LiNdSe2 (R-3m)

This crystal was built from NaNdSe2 (R-3m) by replacing Na by Li.

Method
Structure relaxed by PBEsol in our DFT code. Also run on that structure: the hybrid HSE06 (our DFT code) and LDA+U+SOC (VASP; U = 6 eV on Nd f). Relaxed separately: the machine-learned potential SevenNet-0.

Computing times, on virtual CPUs of a shared Intel Xeon server
Method | k-points | One run
PBEsol (our DFT code) | 8×8×8 | 72 s on 4 CPUs
LDA+U+SOC (VASP) | 8×8×8 | not given
MS1 (VASP) | 8×8×8 | not given
r2SCAN (our DFT code) | 8×8×8 | 53 s on 8 CPUs
B3PW91 (VASP) | 4×4×4 | not given
HSE06 (our DFT code) | 4×4×4 | 7.5 min on 1 CPU
SevenNet-0 | n/a | under 1 s on 1 CPU
One run is the wall time to compute the 4-atom cell from scratch, at fixed geometry with those k-points, plus any analysis of its bands, orbitals and charges, which differs between methods.

PBEsol: Without U the 4f levels lie too near the Fermi level. HSE06: An open 4f shell can settle in one of several states, which need not be the lowest. LDA+U+SOC: An open 4f shell can settle in one of several states; the spins' axis needn't be the easy one; the orbital moments and any gap depend on which of an open shell's states the run finds, which needn't be the lowest. The spins were started parallel, and another order may lie lower. A review of the runs doubts the band gap from PBEsol (our DFT code), as the run may have ended in a false, metastable or unconverged electronic or spin state.

Structure
The crystal is trigonal (R-3m). Its primitive cell in extended XYZ format, in Å:
4
Lattice="-4.1333 0 0 2.0667 -3.5796 0 2.0667 1.1932 6.3301" pbc="T T T"
Li 0 0 0
Se 0 0 4.798
Se 0 -2.386 1.532
Nd 2.067 -1.193 3.165

Li has 6 Se at 2.84 Å; Nd has 6 Se at 2.89 Å.

Properties
Property | Method and value
Band gap (eV) | PBEsol gives 0.00, HSE06 gives 2.14, LDA+U+SOC gives 1.11
Formation energy (eV/atom) | PBEsol gives −1.633, SevenNet-0 gives −1.672
Spin moment per atom (μB) | PBEsol gives 0.75, HSE06 gives 0.75, LDA+U+SOC gives 0.73
Volume per atom (Å³) | PBEsol gives 23.41, SevenNet-0 gives 25.08
Bulk modulus (GPa) | SevenNet-0 gives 39
Harmonic-mean electron mass (m_e) | LDA+U+SOC gives 0.429
Harmonic-mean hole mass (m_e) | LDA+U+SOC gives 0.66

It has no band gap in PBEsol. In VASP, PBEsol gives a band gap of 0.36 eV.

Stability
At 0 K, PBEsol in the program VASP finds no imaginary vibration at the zone centre.